Relaxed structures: ScSi

In ScSi, every Si atom was replaced by Sn or Pb. Each began in the structure of ScSi, and the atoms and the lattice relaxed within its symmetry.

ScSi (Cmcm), relaxed in TM (VASP):
{"group": "Cmcm", "cell": {"a": 3.963, "b": 9.844, "c": 3.639}, "sites": [["Sc", "4c", 0, 0.1391, 0.75], ["Si", "4c", 0, 0.4194, 0.75]]}

ScSn (Cmcm), relaxed in TM (VASP):
{"group": "Cmcm", "cell": {"a": 4.227, "b": 10.727, "c": 4.089}, "sites": [["Sc", "4c", 0, 0.1304, 0.75], ["Sn", "4c", 0, 0.4022, 0.75]]}

ScSn (Cmcm), relaxed in r2SCAN+SOC (our DFT code):
{"group": "Cmcm", "cell": {"a": 4.242, "b": 10.824, "c": 4.133}, "sites": [["Sc", "4c", 0, 0.1293, 0.75], ["Sn", "4c", 0, 0.4004, 0.75]]}

ScSn (Cmcm), relaxed in HISS (our DFT code):
{"group": "Cmcm", "cell": {"a": 4.247, "b": 10.799, "c": 4.095}, "sites": [["Sc", "4c", 0, 0.1295, 0.75], ["Sn", "4c", 0, 0.4008, 0.75]]}

ScPb (Cmcm), relaxed in r2SCAN (our DFT code):
{"group": "Cmcm", "cell": {"a": 4.256, "b": 11.112, "c": 4.257}, "sites": [["Pb", "4c", 0, 0.3919, 0.25], ["Sc", "4c", 0, 0.1236, 0.25]]}

ScPb (Cmcm), relaxed in PBEsol (our DFT code):
{"group": "Cmcm", "cell": {"a": 4.242, "b": 10.969, "c": 4.205}, "sites": [["Pb", "4c", 0, 0.3927, 0.75], ["Sc", "4c", 0, 0.1237, 0.75]]}

ScPb (Cmcm), relaxed in LDA (Quantum ESPRESSO):
{"group": "Cmcm", "cell": {"a": 4.188, "b": 10.829, "c": 4.156}, "sites": [["Pb", "4c", 0, 0.3924, 0.75], ["Sc", "4c", 0, 0.1239, 0.75]]}

ScPb (Cmcm), relaxed in TM (VASP):
{"group": "Cmcm", "cell": {"a": 4.274, "b": 10.981, "c": 4.215}, "sites": [["Pb", "4c", 0, 0.3931, 0.75], ["Sc", "4c", 0, 0.1231, 0.75]]}

ScPb (Cmcm), relaxed in r2SCAN+SOC (our DFT code):
{"group": "Cmcm", "cell": {"a": 4.207, "b": 11.129, "c": 4.273}, "sites": [["Pb", "4c", 0, 0.3907, 0.25], ["Sc", "4c", 0, 0.1235, 0.25]]}

ScPb (Cmcm), relaxed in HISS (our DFT code):
{"group": "Cmcm", "cell": {"a": 4.221, "b": 11.126, "c": 4.25}, "sites": [["Pb", "4c", 0, 0.3924, 0.25], ["Sc", "4c", 0, 0.1245, 0.25]]}

ScPb (Cmcm), relaxed in HSE06 (our DFT code):
{"group": "Cmcm", "cell": {"a": 4.238, "b": 11.115, "c": 4.258}, "sites": [["Pb", "4c", 0, 0.3926, 0.25], ["Sc", "4c", 0, 0.1245, 0.25]]}
